Relaxed structures: Ca2Ag5Al2

In Ca2Ag5Al2, every Ag atom was replaced by Li, Cu, Zn or Au. Each began in the structure of Ca2Ag5Al2, and the atoms and the lattice relaxed within its symmetry.

Ca2Ag5Al2 (P4/mmm), unstable to distortion according to a learned potential, relaxed in PBEsol (GPAW):
{"group": "P4/mmm", "cell": {"a": 4.562, "c": 8.744}, "sites": [["Ag", "1c", 0.5, 0.5, 0], ["Ag", "4i", 0, 0.5, 0.2184], ["Al", "2h", 0.5, 0.5, 0.3503], ["Ca", "1a", 0, 0, 0], ["Ca", "1b", 0, 0, 0.5]]}

Ca2Ag5Al2 (P4/mmm), unstable to distortion according to a learned potential, relaxed in optPBE-vdW (VASP):
{"group": "P4/mmm", "cell": {"a": 4.639, "c": 8.947}, "sites": [["Ag", "1c", 0.5, 0.5, 0], ["Ag", "4i", 0, 0.5, 0.2232], ["Al", "2h", 0.5, 0.5, 0.3536], ["Ca", "1a", 0, 0, 0], ["Ca", "1b", 0, 0, 0.5]]}

Ca2Ag5Al2 (P4/mmm), unstable to distortion according to a learned potential, relaxed in LDA (SIESTA):
{"group": "P4/mmm", "cell": {"a": 4.489, "c": 8.592}, "sites": [["Ag", "1c", 0.5, 0.5, 0], ["Ag", "4i", 0, 0.5, 0.216], ["Al", "2h", 0.5, 0.5, 0.3501], ["Ca", "1a", 0, 0, 0], ["Ca", "1b", 0, 0, 0.5]]}

Ca2Li5Al2 (P4/mmm), unstable to distortion according to a learned potential, relaxed in PBEsol (GPAW):
{"group": "P4/mmm", "cell": {"a": 4.994, "c": 8.217}, "sites": [["Al", "2h", 0.5, 0.5, 0.3434], ["Ca", "1a", 0, 0, 0], ["Ca", "1b", 0, 0, 0.5], ["Li", "1c", 0.5, 0.5, 0], ["Li", "4i", 0, 0.5, 0.2361]]}

Ca2Li5Al2 (P4/mmm), unstable to distortion according to a learned potential, relaxed in optPBE-vdW (VASP):
{"group": "P4/mmm", "cell": {"a": 5.009, "c": 8.258}, "sites": [["Al", "2h", 0.5, 0.5, 0.3424], ["Ca", "1a", 0, 0, 0], ["Ca", "1b", 0, 0, 0.5], ["Li", "1c", 0.5, 0.5, 0], ["Li", "4i", 0, 0.5, 0.236]]}

Ca2Li5Al2 (P4/mmm), unstable to distortion according to a learned potential, relaxed in LDA (SIESTA):
{"group": "P4/mmm", "cell": {"a": 4.904, "c": 7.982}, "sites": [["Al", "2h", 0.5, 0.5, 0.3408], ["Ca", "1a", 0, 0, 0], ["Ca", "1b", 0, 0, 0.5], ["Li", "1c", 0.5, 0.5, 0], ["Li", "4i", 0, 0.5, 0.2342]]}

Ca2Cu5Al2 (P4/mmm), unstable to distortion according to a learned potential, relaxed in PBEsol (GPAW):
{"group": "P4/mmm", "cell": {"a": 4.35, "c": 8.088}, "sites": [["Al", "2h", 0.5, 0.5, 0.3347], ["Ca", "1a", 0, 0, 0], ["Ca", "1b", 0, 0, 0.5], ["Cu", "1c", 0.5, 0.5, 0], ["Cu", "4i", 0, 0.5, 0.2049]]}

Ca2Cu5Al2 (P4/mmm), unstable to distortion according to a learned potential, relaxed in optPBE-vdW (VASP):
{"group": "P4/mmm", "cell": {"a": 4.423, "c": 8.238}, "sites": [["Al", "2h", 0.5, 0.5, 0.3368], ["Ca", "1a", 0, 0, 0], ["Ca", "1b", 0, 0, 0.5], ["Cu", "1c", 0.5, 0.5, 0], ["Cu", "4i", 0, 0.5, 0.2117]]}

Ca2Cu5Al2 (P4/mmm), unstable to distortion according to a learned potential, relaxed in LDA (SIESTA):
{"group": "P4/mmm", "cell": {"a": 4.272, "c": 7.877}, "sites": [["Al", "2h", 0.5, 0.5, 0.334], ["Ca", "1a", 0, 0, 0], ["Ca", "1b", 0, 0, 0.5], ["Cu", "1c", 0.5, 0.5, 0], ["Cu", "4i", 0, 0.5, 0.1998]]}

Ca2Zn5Al2 (P4/mmm), unstable to distortion according to a learned potential, relaxed in PBEsol (GPAW):
{"group": "P4/mmm", "cell": {"a": 4.357, "c": 9.104}, "sites": [["Al", "2h", 0.5, 0.5, 0.3568], ["Ca", "1a", 0, 0, 0], ["Ca", "1b", 0, 0, 0.5], ["Zn", "1c", 0.5, 0.5, 0], ["Zn", "4i", 0, 0.5, 0.2171]]}

Ca2Zn5Al2 (P4/mmm), unstable to distortion according to a learned potential, relaxed in optPBE-vdW (VASP):
{"group": "P4/mmm", "cell": {"a": 4.39, "c": 9.643}, "sites": [["Al", "2h", 0.5, 0.5, 0.3657], ["Ca", "1a", 0, 0, 0], ["Ca", "1b", 0, 0, 0.5], ["Zn", "1c", 0.5, 0.5, 0], ["Zn", "4i", 0, 0.5, 0.2262]]}

Ca2Zn5Al2 (P4/mmm), unstable to distortion according to a learned potential, relaxed in LDA (SIESTA):
{"group": "P4/mmm", "cell": {"a": 4.242, "c": 8.834}, "sites": [["Al", "2h", 0.5, 0.5, 0.3548], ["Ca", "1a", 0, 0, 0], ["Ca", "1b", 0, 0, 0.5], ["Zn", "1c", 0.5, 0.5, 0], ["Zn", "4i", 0, 0.5, 0.2117]]}

Ca2Au5Al2 (P4/mmm), unstable to distortion according to a learned potential, relaxed in PBEsol (GPAW):
{"group": "P4/mmm", "cell": {"a": 4.562, "c": 8.631}, "sites": [["Al", "2h", 0.5, 0.5, 0.3487], ["Au", "1c", 0.5, 0.5, 0], ["Au", "4i", 0, 0.5, 0.224], ["Ca", "1a", 0, 0, 0], ["Ca", "1b", 0, 0, 0.5]]}

Ca2Au5Al2 (P4/mmm), unstable to distortion according to a learned potential, relaxed in optPBE-vdW (VASP):
{"group": "P4/mmm", "cell": {"a": 4.656, "c": 8.705}, "sites": [["Al", "2h", 0.5, 0.5, 0.3496], ["Au", "1c", 0.5, 0.5, 0], ["Au", "4i", 0, 0.5, 0.2297], ["Ca", "1a", 0, 0, 0], ["Ca", "1b", 0, 0, 0.5]]}

Ca2Au5Al2 (P4/mmm), unstable to distortion according to a learned potential, relaxed in LDA (SIESTA):
{"group": "P4/mmm", "cell": {"a": 4.474, "c": 8.567}, "sites": [["Al", "2h", 0.5, 0.5, 0.3505], ["Au", "1c", 0.5, 0.5, 0], ["Au", "4i", 0, 0.5, 0.2226], ["Ca", "1a", 0, 0, 0], ["Ca", "1b", 0, 0, 0.5]]}

Ca2Zn5Al2 (P4/mmm), held on the lattice of Ca2Ag5Al2, relaxed in r2SCAN (VASP):
{"group": "P4/mmm", "cell": {"a": 4.608, "c": 8.798}, "sites": [["Al", "2h", 0.5, 0.5, 0.3479], ["Ca", "1a", 0, 0, 0], ["Ca", "1b", 0, 0, 0.5], ["Zn", "1c", 0.5, 0.5, 0], ["Zn", "4i", 0, 0.5, 0.2206]]}

Ca2Zn5Al2 (P4/mmm), held on the lattice of Ca2Ag5Al2, relaxed in PBEsol (GPAW):
{"group": "P4/mmm", "cell": {"a": 4.562, "c": 8.744}, "sites": [["Al", "2h", 0.5, 0.5, 0.3489], ["Ca", "1a", 0, 0, 0], ["Ca", "1b", 0, 0, 0.5], ["Zn", "1c", 0.5, 0.5, 0], ["Zn", "4i", 0, 0.5, 0.2181]]}

Ca2Zn5Al2 (P4/mmm), held on the lattice of Ca2Ag5Al2, relaxed in optPBE-vdW (VASP):
{"group": "P4/mmm", "cell": {"a": 4.64, "c": 8.947}, "sites": [["Al", "2h", 0.5, 0.5, 0.3527], ["Ca", "1a", 0, 0, 0], ["Ca", "1b", 0, 0, 0.5], ["Zn", "1c", 0.5, 0.5, 0], ["Zn", "4i", 0, 0.5, 0.2243]]}

Ca2Zn5Al2 (P4/mmm), held on the lattice of Ca2Ag5Al2, relaxed in LDA (SIESTA):
{"group": "P4/mmm", "cell": {"a": 4.488, "c": 8.593}, "sites": [["Al", "2h", 0.5, 0.5, 0.3461], ["Ca", "1a", 0, 0, 0], ["Ca", "1b", 0, 0, 0.5], ["Zn", "1c", 0.5, 0.5, 0], ["Zn", "4i", 0, 0.5, 0.2131]]}
